Crystal record: CaPdAgSn2 (C2)

This crystal was derived from CaPdAgSi2 (I-4m2) by replacing Si by Sn, then rearranging the Pd and Ag atoms into a pattern of space group C2.

How was it computed?
r2SCAN: meta-GGA DFT (VASP), gave the structure
PBEsol: plane-wave DFT (VASP), relaxed for itself
SevenNet-l3i5: machine-learned potential, relaxed for itself

Computing times, on virtual CPUs of a shared Intel Xeon server
Method | k-points | One run
r2SCAN (VASP) | 6×6×6 | not given
r2SCAN (GPAW) | 6×6×6 | 60 min on 8 CPUs
PBEsol (VASP) | 6×6×6 | not given
MS-PBEl (VASP) | 6×6×6 | not given
SevenNet-l3i5 | n/a | under 1 s on 1 CPU
One run is the wall time to compute the 15-atom cell from scratch, at fixed geometry with those k-points, plus any analysis of its bands, orbitals and charges, which differs between methods.

The cell's proportions changed by 22% as it relaxed. The density of states is a broadened average over interpolated bands, and can be 20% or more from the value at the Fermi level itself. The k-mesh alone changes the proportions of a cell here by 1.2%, so axial ratios and single lattice constants are uncertain by about that much.

Where are the atoms?
data_CaPdAgSn2
_symmetry_space_group_name_H-M 'C2'
_symmetry_Int_Tables_number 5
_cell_length_a 6.28
_cell_length_b 21.322
_cell_length_c 5.972
_cell_angle_alpha 90
_cell_angle_beta 116.49
_cell_angle_gamma 90
loop_
_atom_site_label
_atom_site_fract_x
_atom_site_fract_y
_atom_site_fract_z
Sn1 0.0972 0.4942 0.2685
Sn2 0.0931 0.8356 0.2732
Sn3 0.105 0.1689 0.264
Ca1 0 0.9923 0
Ca2 0 0.3371 0
Ca3 0 0.6753 0
Pd1 0 0.3989 0.5
Pd2 0 0.7363 0.5
Ag1 0 0.0687 0.5
Pd3 0 0.9324 0.5
Ag2 0 0.2656 0.5
Ag3 0 0.596 0.5

What does the calculation predict?
Property | r2SCAN | PBEsol | SevenNet-l3i5
Formation energy (eV/atom) | −0.483 | −0.501 | −0.494
Volume per atom (Å³) | 23.86 | 23.24 | 24.50
Density of states within 0.4 eV of E_F (states/eV per atom) | 0.39 | 0.40 | n/a

It has no band gap in r2SCAN.

What is known of its stability?
At 0 K, SevenNet-l3i5 finds a vibration that is very soft or unstable.